Relaxed structures: RbW2O6

In RbW2O6, every W atom was replaced by Cr, Nb or Mo. Each began in the structure of RbW2O6, and the atoms and the lattice relaxed within its symmetry.

RbNb2O6 (Fd-3m), held on the lattice of RbW2O6, relaxed in LDA (Quantum ESPRESSO):
{"group": "Fd-3m", "origin": 2, "cell": {"a": 10.238}, "sites": [["Nb", "16d", 0, 0, 0.5], ["O", "48f", 0.0684, 0.375, 0.875], ["Rb", "8a", 0.125, 0.125, 0.125]]}
